Computed properties of Bi2TeSe3Cl8 (P1)

This crystal was modelled from BiTe2Br4 (P-1) by replacing Br by Cl, then replacing 75% of the Te by Se in an ordered pattern.

Method
Structure relaxed by HSE06+D3 in the program VASP. Also run on that structure: G0W0@r2SCAN (VASP).

Computing times, on virtual CPUs of a shared Intel Xeon server
Method | k-points | One run
HSE06+D3 (VASP) | 2×2×2 | 7.5 min on 8 CPUs
r2SCAN+D3(BJ) (VASP) | 4×4×3 | 4.4 min on 6 CPUs
M06-HF (VASP) | 2×2×2 | 8.1 min on 16 CPUs
G0W0@r2SCAN (VASP) | 2×2×2 | 30 min on 16 CPUs
evGW0@PBEsol (VASP) | 2×2×2 | 35 min on 16 CPUs
One run is the wall time to compute the 14-atom cell from scratch, at fixed geometry with those k-points, plus any analysis of its bands, orbitals and charges, which differs between methods. Semilocal runs correct the energies, forces and stresses of HSE06+D3 (VASP) for a coarse k-mesh, and a single run's time leaves them out.

The G0W0@r2SCAN gap is rough, as its basis and k-mesh aren't fully converged. Spin-orbit coupling is left out of the properties listed below, though the crystal holds Bi and Te. HSE06+D3 (VASP): In tests on layered crystals, this functional mostly had a layer's own lattice within 1%, but put the layers 2 to 3% too far apart. The HSE06+D3 k-mesh is coarse, which can put its gap about 0.1 eV off.

Structure
The crystal is triclinic (P1). Its primitive cell in extended XYZ format, in Å:
14
Lattice="7.249 -0.2222 0.213 -0.8786 7.257 -0.3924 -1.702 -0.7716 8.5647" pbc="T T T"
Cl -0.35 0.435 2.169
Cl 4.927 5.775 6.204
Cl -0.892 2.448 5.707
Cl 5.495 3.836 2.749
Cl 1.48 3.391 0.91
Cl 3.036 2.791 7.47
Cl 1.877 4.897 4.31
Cl 2.741 1.333 3.978
Se -0.127 5.369 8.042
Se 1.351 0.082 7.449
Se 3.353 6.158 0.924
Te 5.045 1.047 0.379
Bi 0.587 2.747 3.223
Bi 4.156 3.533 5.182

Properties
Property | Method and value
Band gap (eV) | HSE06+D3 gives 1.90, G0W0@r2SCAN gives 2.71
Volume per atom (Å³) | HSE06+D3 gives 32.09

In HSE06+D3 the gap is nearly direct; the valence edge is mainly Cl p; the conduction edge is mainly Se p and Te p. The self-consistent evGW0@PBEsol in the program VASP gives a band gap of 2.74 eV. M06-HF typically makes a semiconductor's gap 4.5 eV too wide. The hybrid M06-HF in the program VASP disagrees on the band gap, giving 5.85 eV. Local-orbital vdW-DF-cx in the program SIESTA disagrees on the band gap, giving 1.22 eV.

Stability
Its HSE06+D3 energy of mixing from BiTe2Cl4 and BiSe2Cl4 in the P-1 structure is −13 meV/atom.